Na2MgI4 (I4/mmm)

This crystal was modelled from Cs2MgI4 (I4/mmm) by replacing Cs by Na.

We optimised the atoms and lattice with plane-wave r2SCAN in our DFT code, keeping the symmetry. We then ran the hybrid HSE06 (our DFT code) on the result. For comparison we relaxed it with PBEsol (VASP).

Computing times, on virtual CPUs of a shared AMD EPYC server
Method | k-points | One run
r2SCAN (our DFT code) | 5×5×5 | 41 s on 1 CPU
PBEsol (VASP) | 5×5×5 | not given
LAK (VASP) | 5×5×5 | not given
TASK (VASP) | 5×5×5 | not given
ωB97X (VASP) | 3×3×3 | not given
HSE06 (our DFT code) | 3×3×3 | 50 s on 1 CPU
One run is the wall time to compute the 7-atom cell from scratch, at fixed geometry with those k-points, plus any analysis of its bands, orbitals and charges, which differs between methods.

A machine-learned potential finds that this structure, once disturbed, distorts and gains at least 93 meV per atom. Spin-orbit coupling is left out of the properties listed below, though the crystal holds I. The formation energy's elemental references include the I2 molecule.

{"space_group": "I4/mmm (No. 139)", "abc_angstrom": [5.825, 5.825, 15.968], "angles": [90, 90, 90], "sites": [["Mg", "2a", 0, 0, 0], ["I", "4c", 0, 0.5, 0], ["I", "4e", 0, 0, 0.1784], ["Na", "4e", 0, 0, 0.3684]]}

Property | Method and value
Band gap (eV) | r2SCAN gives 2.43, HSE06 gives 2.79, PBEsol gives 1.83
Formation energy (eV/atom) | r2SCAN gives −1.343, PBEsol gives −1.201
Volume per atom (Å³) | r2SCAN gives 38.70, PBEsol gives 37.44
Harmonic-mean electron mass (m_e) | r2SCAN gives 0.494, PBEsol gives 0.494

In r2SCAN the gap is indirect; the valence edge is mainly I p; the conduction edge is mainly Mg s and Na s. ωB97X typically makes a semiconductor's gap 4.2 eV too wide. The hybrid ωB97X in the program VASP disagrees on the band gap, giving 7.31 eV. TASK in the program VASP disagrees on the band gap, giving 4.10 eV.

At 0 K, r2SCAN finds it unstable, with imaginary vibration at the zone centre (down to 62i cm⁻¹).